Relaxed structures: V6IrCo

In V6IrCo, one Co atom in 4 was replaced by Fe or Ni. All runs used one cell of 32 atoms, in which the atoms and the lattice relaxed.

V6IrCo (Pm-3), relaxed in PBEsol (VASP):
{"group": "Pm-3", "cell": {"a": 4.667}, "sites": [["Co", "1b", 0.5, 0.5, 0.5], ["Ir", "1a", 0, 0, 0], ["V", "6g", 0, 0.2544, 0.5]]}

V6IrCo (Pm-3), relaxed in TPSS (VASP):
{"group": "Pm-3", "cell": {"a": 4.692}, "sites": [["Co", "1b", 0.5, 0.5, 0.5], ["Ir", "1a", 0, 0, 0], ["V", "6g", 0, 0.254, 0.5]]}

Fe substituting for Co in V6IrCo (Pm-3), 1 in 4, relaxed in PBEsol (VASP):
{"group": "Im-3", "cell": {"a": 9.336}, "sites": [["Co", "6b", 0, 0, 0.5], ["Fe", "2a", 0, 0, 0], ["Ir", "8c", 0.25, 0.25, 0.25], ["V", "24g", 0, 0.249, 0.1228], ["V", "24g", 0, 0.2501, 0.3773]]}

Fe substituting for Co in V6IrCo (Pm-3), 1 in 4, relaxed in TPSS (VASP):
{"group": "Im-3", "cell": {"a": 9.383}, "sites": [["Co", "6b", 0, 0, 0.5], ["Fe", "2a", 0, 0, 0], ["Ir", "8c", 0.25, 0.25, 0.25], ["V", "24g", 0, 0.2489, 0.123], ["V", "24g", 0, 0.2501, 0.3771]]}

Ni substituting for Co in V6IrCo (Pm-3), 1 in 4, relaxed in PBEsol (VASP):
{"group": "Im-3", "cell": {"a": 9.339}, "sites": [["Co", "6b", 0, 0, 0.5], ["Ir", "8c", 0.25, 0.25, 0.25], ["Ni", "2a", 0, 0, 0], ["V", "24g", 0, 0.2502, 0.3772], ["V", "24g", 0, 0.2515, 0.123]]}

Ni substituting for Co in V6IrCo (Pm-3), 1 in 4, relaxed in TPSS (VASP):
{"group": "Im-3", "cell": {"a": 9.387}, "sites": [["Co", "6b", 0, 0, 0.5], ["Ir", "8c", 0.25, 0.25, 0.25], ["Ni", "2a", 0, 0, 0], ["V", "24g", 0, 0.2502, 0.377], ["V", "24g", 0, 0.2515, 0.1231]]}
